Relaxed structures: TiAl

In TiAl, one Al atom in 16 was replaced by Ga, Ge or In. All runs used one cell of 32 atoms, in which the atoms and the lattice relaxed.

Ga substituting for Al in TiAl (P4/mmm), 1 in 16, relaxed in r2SCAN (VASP):
{"group": "I4/mmm", "cell": {"a": 11.248, "c": 8.108}, "sites": [["Al", "2b", 0, 0, 0.5], ["Al", "4c", 0, 0.5, 0], ["Al", "8h", 0.2494, 0.2494, 0.5], ["Al", "8i", 0, 0.2512, 0], ["Al", "8j", 0, 0.2495, 0.5], ["Ga", "2a", 0, 0, 0], ["Ti", "16k", 0.1252, 0.3748, 0.25], ["Ti", "16m", 0.1247, 0.1247, 0.2485]]}

Ga substituting for Al in TiAl (P4/mmm), 1 in 16, relaxed in PBEsol (VASP):
{"group": "I4/mmm", "cell": {"a": 11.174, "c": 8.065}, "sites": [["Al", "2b", 0, 0, 0.5], ["Al", "4c", 0, 0.5, 0], ["Al", "8h", 0.2493, 0.2493, 0.5], ["Al", "8i", 0, 0.251, 0], ["Al", "8j", 0, 0.2494, 0.5], ["Ga", "2a", 0, 0, 0], ["Ti", "16k", 0.1252, 0.3748, 0.25], ["Ti", "16m", 0.1246, 0.1246, 0.248]]}

In substituting for Al in TiAl (P4/mmm), 1 in 16, relaxed in r2SCAN (VASP):
{"group": "I4/mmm", "cell": {"a": 11.28, "c": 8.17}, "sites": [["Al", "2b", 0, 0, 0.5], ["Al", "4c", 0, 0.5, 0], ["Al", "8h", 0.248, 0.248, 0], ["Al", "8i", 0, 0.2528, 0], ["Al", "8j", 0, 0.2518, 0.5], ["In", "2a", 0, 0, 0], ["Ti", "16k", 0.1248, 0.3752, 0.25], ["Ti", "16m", 0.1266, 0.1266, 0.2585]]}
